Relaxed structures: Rb2SiH5F

In Rb2SiH5F, every Si atom was replaced by Ge or Sn. Each began in the structure of Rb2SiH5F, and the atoms and the lattice relaxed within its symmetry.

Rb2SiH5F (I4mm), relaxed in PBEsol (VASP):
{"group": "I4mm", "cell": {"a": 5.71, "c": 8.159}, "sites": [["F", "2a", 0, 0, 0.4592], ["H", "2a", 0, 0, 0.0438], ["H", "8c", 0.1983, 0.1983, 0.2423], ["Rb", "4b", 0, 0.5, 0.4996], ["Si", "2a", 0, 0, 0.239]]}

Rb2SiH5F (I4mm), relaxed in LDA (GPAW):
{"group": "I4mm", "cell": {"a": 5.57, "c": 7.957}, "sites": [["F", "2a", 0, 0, 0.4638], ["H", "2a", 0, 0, 0.0395], ["H", "8c", 0.2028, 0.2028, 0.2426], ["Rb", "4b", 0, 0.5, 0.4987], ["Si", "2a", 0, 0, 0.2391]]}

Rb2SiH5F (I4mm), relaxed in BEEF-vdW (VASP):
{"group": "I4mm", "cell": {"a": 5.905, "c": 8.555}, "sites": [["F", "2a", 0, 0, 0.4539], ["H", "2a", 0, 0, 0.0525], ["H", "8c", 0.1903, 0.1903, 0.2422], ["Rb", "4b", 0, 0.5, 0.4987], ["Si", "2a", 0, 0, 0.2376]]}

Rb2SiH5F (I4mm), relaxed in AM05 (SIESTA):
{"group": "I4mm", "cell": {"a": 5.764, "c": 8.334}, "sites": [["F", "2a", 0, 0, 0.4573], ["H", "2a", 0, 0, 0.0457], ["H", "8c", 0.1981, 0.1981, 0.2423], ["Rb", "4b", 0, 0.5, 0.4999], ["Si", "2a", 0, 0, 0.2385]]}

Rb2GeH5F (I4mm), relaxed in PBEsol (VASP):
{"group": "I4mm", "cell": {"a": 5.691, "c": 8.469}, "sites": [["F", "2a", 0, 0, 0.4739], ["Ge", "2a", 0, 0, 0.2314], ["H", "2a", 0, 0, 0.037], ["H", "8c", 0.2063, 0.2063, 0.2442], ["Rb", "4b", 0, 0.5, 0.4956]]}

Rb2GeH5F (I4mm), relaxed in r2SCAN (VASP):
{"group": "I4mm", "cell": {"a": 5.737, "c": 8.603}, "sites": [["F", "2a", 0, 0, 0.4699], ["Ge", "2a", 0, 0, 0.2318], ["H", "2a", 0, 0, 0.0414], ["H", "8c", 0.2031, 0.2031, 0.2443], ["Rb", "4b", 0, 0.5, 0.495]]}

Rb2GeH5F (I4mm), relaxed in LDA (GPAW):
{"group": "I4mm", "cell": {"a": 5.555, "c": 8.212}, "sites": [["F", "2a", 0, 0, 0.4771], ["Ge", "2a", 0, 0, 0.2321], ["H", "2a", 0, 0, 0.0309], ["H", "8c", 0.2119, 0.2119, 0.2447], ["Rb", "4b", 0, 0.5, 0.4958]]}

Rb2SnH5F (I4mm), relaxed in PBEsol (VASP):
{"group": "I4mm", "cell": {"a": 5.826, "c": 8.958}, "sites": [["F", "2a", 0, 0, 0.4765], ["H", "2a", 0, 0, 0.0272], ["H", "8c", 0.2233, 0.2233, 0.2471], ["Rb", "4b", 0, 0.5, 0.4928], ["Sn", "2a", 0, 0, 0.2325]]}

Rb2SnH5F (I4mm), relaxed in LDA (GPAW):
{"group": "I4mm", "cell": {"a": 5.669, "c": 8.683}, "sites": [["F", "2a", 0, 0, 0.4799], ["H", "2a", 0, 0, 0.0216], ["H", "8c", 0.2285, 0.2285, 0.2475], ["Rb", "4b", 0, 0.5, 0.4933], ["Sn", "2a", 0, 0, 0.2323]]}

Rb2SnH5F (I4mm), relaxed in BEEF-vdW (VASP):
{"group": "I4mm", "cell": {"a": 6.063, "c": 9.453}, "sites": [["F", "2a", 0, 0, 0.4703], ["H", "2a", 0, 0, 0.0369], ["H", "8c", 0.2154, 0.2154, 0.2468], ["Rb", "4b", 0, 0.5, 0.4915], ["Sn", "2a", 0, 0, 0.2331]]}

Rb2SnH5F (I4mm), relaxed in AM05 (SIESTA):
{"group": "I4mm", "cell": {"a": 5.904, "c": 9.276}, "sites": [["F", "2a", 0, 0, 0.4735], ["H", "2a", 0, 0, 0.0333], ["H", "8c", 0.2216, 0.2216, 0.2473], ["Rb", "4b", 0, 0.5, 0.4907], ["Sn", "2a", 0, 0, 0.233]]}

Rb2GeH5F (I4mm), held on the lattice of Rb2SiH5F, relaxed in HSE06 (VASP):
{"group": "I4mm", "cell": {"a": 5.794, "c": 8.34}, "sites": [["F", "2a", 0, 0, 0.4752], ["Ge", "2a", 0, 0, 0.2315], ["H", "2a", 0, 0, 0.0353], ["H", "8c", 0.2011, 0.2011, 0.2442], ["Rb", "4b", 0, 0.5, 0.4958]]}

Rb2GeH5F (I4mm), held on the lattice of Rb2SiH5F, relaxed in PBEsol (VASP):
{"group": "I4mm", "cell": {"a": 5.71, "c": 8.158}, "sites": [["F", "2a", 0, 0, 0.4812], ["Ge", "2a", 0, 0, 0.231], ["H", "2a", 0, 0, 0.0295], ["H", "8c", 0.2055, 0.2055, 0.2444], ["Rb", "4b", 0, 0.5, 0.4956]]}

Rb2GeH5F (I4mm), held on the lattice of Rb2SiH5F, relaxed in r2SCAN (VASP):
{"group": "I4mm", "cell": {"a": 5.75, "c": 8.277}, "sites": [["F", "2a", 0, 0, 0.4772], ["Ge", "2a", 0, 0, 0.2315], ["H", "2a", 0, 0, 0.034], ["H", "8c", 0.2025, 0.2025, 0.2444], ["Rb", "4b", 0, 0.5, 0.495]]}

Rb2GeH5F (I4mm), held on the lattice of Rb2SiH5F, relaxed in LDA (GPAW):
{"group": "I4mm", "cell": {"a": 5.569, "c": 7.955}, "sites": [["F", "2a", 0, 0, 0.4837], ["Ge", "2a", 0, 0, 0.2317], ["H", "2a", 0, 0, 0.0243], ["H", "8c", 0.2112, 0.2112, 0.2448], ["Rb", "4b", 0, 0.5, 0.4957]]}
